Monoclinic Hf3Ge2SiN8 from first principles

This crystal was built from Ge5SiN8 (R-3m; itself made from Ge3N4 by substitution) by replacing 60% of the Ge by Hf in an ordered pattern.

How was it computed?
PBEsol: plane-wave DFT (VASP), gave the structure
HSE06@PBE: hybrid DFT (GPAW), at the PBEsol geometry
SevenNet-l3i5: machine-learned potential, relaxed for itself

Computing times, on virtual CPUs of a shared server
Method | k-points | One run
PBEsol (VASP) | 6×6×6 | not given
r2SCAN (VASP) | 6×6×6 | not given
HSE06@PBE (GPAW) | 3×3×3 | 4.7 min on 4 CPUs
SevenNet-l3i5 | n/a | 1.1 s on 1 CPU
One run is the wall time to compute the 14-atom cell from scratch, at fixed geometry with those k-points, plus any analysis of its bands, orbitals and charges, which differs between methods.

The HSE06@PBE k-mesh misses a band edge, which was reached by a step of 0.18 eV along the PBEsol bands.

Where are the atoms?
The crystal is monoclinic (C2/m). Its primitive cell in extended XYZ format, in Å:
14
Lattice="3.0112 -1.734 4.871 0.0039 3.4747 4.871 -3.1418 -1.8139 4.9231" pbc="T T T"
N -1.381 -0.797 6.101
N -1.409 0.765 8.512
N -0.018 -0.01 10.843
N -0.042 -1.603 8.512
N -0.108 -0.063 3.823
N -0.085 1.529 6.153
N 1.254 0.724 8.564
N 1.282 -0.838 6.153
Si -0.063 -0.037 7.333
Ge -0.065 -1.774 4.897
Ge -1.569 0.83 4.897
Hf 1.508 0.87 4.871
Hf -0.116 -0.067 12.832
Hf -0.01 -0.006 1.833

What does the calculation predict?
Property | Method and value
Band gap (eV) | PBEsol gives 1.18, HSE06@PBE gives 2.33
Formation energy (eV/atom) | PBEsol gives −0.929, SevenNet-l3i5 gives −0.820
Volume per atom (Å³) | PBEsol gives 11.27, SevenNet-l3i5 gives 11.58
Bulk modulus (GPa) | SevenNet-l3i5 gives 202

In PBEsol the gap is indirect; the valence edge is mainly N p.

What is known of its stability?
At 0 K, SevenNet-l3i5 finds no imaginary vibration at the zone centre.